Relaxed structures: SnSi2

Films of SnSi2 with (010) faces were cut to different thicknesses. Hydrogen caps every broken bond. The in-plane lattice was held at the bulk's, and all atoms relaxed.

SnSi2 (Imm2), relaxed in BLYP (SIESTA):
{"group": "Imm2", "cell": {"a": 4.24, "b": 12.723, "c": 6.016}, "sites": [["Si", "2a", 0, 0, 0.7806], ["Si", "2b", 0, 0.5, 0.5019], ["Si", "4d", 0, 0.3441, 0.7341], ["Sn", "4d", 0, 0.1644, 0.4996]]}

The (010) surface of SnSi2 (Imm2), 6.1 Å film, hydrogen-capped, relaxed in PBEsol (VASP):
10
Lattice="4.0963 0 0 0 5.8105 0 0 0 20.0195" pbc="T T F"
H 0 2.018 6.512
H 2.048 5.291 6.888
Sn 0 2.88 8.007
Si 2.048 4.405 8.108
Si 0 1.247 10.01
Si 2.048 5.773 10.01
Si 2.048 4.405 11.911
Sn 0 2.88 12.012
H 2.048 5.291 13.131
H 0 2.018 13.508

The (010) surface of SnSi2 (Imm2), 6.1 Å film, hydrogen-capped, relaxed in BLYP (SIESTA):
10
Lattice="4.2403 0 0 0 6.0157 0 0 0 20.0195" pbc="T T F"
H 0 2.137 6.42
H 2.12 5.432 6.826
Sn 0 2.993 7.954
Si 2.12 4.549 8.068
Si 0 1.289 10.01
Si 2.12 5.973 10.01
Si 2.12 4.549 11.952
Sn 0 2.993 12.065
H 2.12 5.432 13.193
H 0 2.137 13.6

The (010) surface of SnSi2 (Imm2), 12.3 Å film, hydrogen-capped, relaxed in PBEsol (VASP):
16
Lattice="4.0963 0 0 0 5.8105 0 0 0 26.1642" pbc="T T F"
H 0 2.036 6.505
H 2.048 5.303 6.894
Sn 0 2.891 8.005
Si 2.048 4.415 8.114
Si 0 1.254 10.005
Si 2.048 5.786 10.017
Si 2.048 4.431 11.933
Sn 0 2.881 12.027
Sn 2.048 5.787 14.138
Si 0 1.526 14.231
Si 0 2.88 16.147
Si 2.048 4.159 16.159
Si 0 1.51 18.05
Sn 2.048 5.797 18.159
H 0 2.397 19.271
H 2.048 4.942 19.659

The (010) surface of SnSi2 (Imm2), 12.3 Å film, hydrogen-capped, relaxed in BLYP (SIESTA):
16
Lattice="4.2403 0 0 0 6.0157 0 0 0 26.1642" pbc="T T F"
H 0 2.158 6.3
H 2.12 5.449 6.736
Sn 0 3.004 7.842
Si 2.12 4.557 7.972
Si 0 1.298 9.896
Si 2.12 5.982 9.919
Si 2.12 4.587 11.897
Sn 0 2.988 11.988
Sn 2.12 5.996 14.177
Si 0 1.579 14.267
Si 0 2.974 16.245
Si 2.12 4.306 16.268
Si 0 1.549 18.192
Sn 2.12 6.012 18.322
H 0 2.442 19.428
H 2.12 5.166 19.864

The (010) surface of SnSi2 (Imm2), 18.4 Å film, hydrogen-capped, relaxed in PBEsol (VASP):
22
Lattice="4.0963 0 0 0 5.8105 0 0 0 32.3088" pbc="T T F"
H 0 2.04 6.505
H 2.048 5.308 6.889
Sn 0 2.897 8.004
Si 2.048 4.421 8.111
Si 0 1.26 10.005
Si 2.048 5.791 10.015
Si 2.048 4.437 11.931
Sn 0 2.887 12.028
Sn 2.048 5.793 14.136
Si 0 1.532 14.237
Si 0 2.889 16.154
Si 2.048 4.162 16.154
Si 0 1.532 18.072
Sn 2.048 5.793 18.173
Sn 0 2.887 20.281
Si 2.048 4.437 20.378
Si 0 1.26 22.304
Si 2.048 5.791 22.294
Si 2.048 4.421 24.198
Sn 0 2.897 24.305
H 2.048 5.308 25.419
H 0 2.04 25.804

The (010) surface of SnSi2 (Imm2), 18.4 Å film, hydrogen-capped, relaxed in BLYP (SIESTA):
22
Lattice="4.2403 0 0 0 6.0157 0 0 0 32.3088" pbc="T T F"
H 0 2.161 6.198
H 2.12 5.454 6.628
Sn 0 3.01 7.738
Si 2.12 4.563 7.865
Si 0 1.304 9.792
Si 2.12 5.988 9.811
Si 2.12 4.593 11.789
Sn 0 2.994 11.887
Sn 2.12 6.003 14.067
Si 0 1.584 14.171
Si 0 2.982 16.154
Si 2.12 4.313 16.154
Si 0 1.584 18.138
Sn 2.12 6.003 18.242
Sn 0 2.994 20.422
Si 2.12 4.593 20.52
Si 0 1.304 22.517
Si 2.12 5.988 22.498
Si 2.12 4.563 24.444
Sn 0 3.01 24.571
H 2.12 5.454 25.681
H 0 2.161 26.111
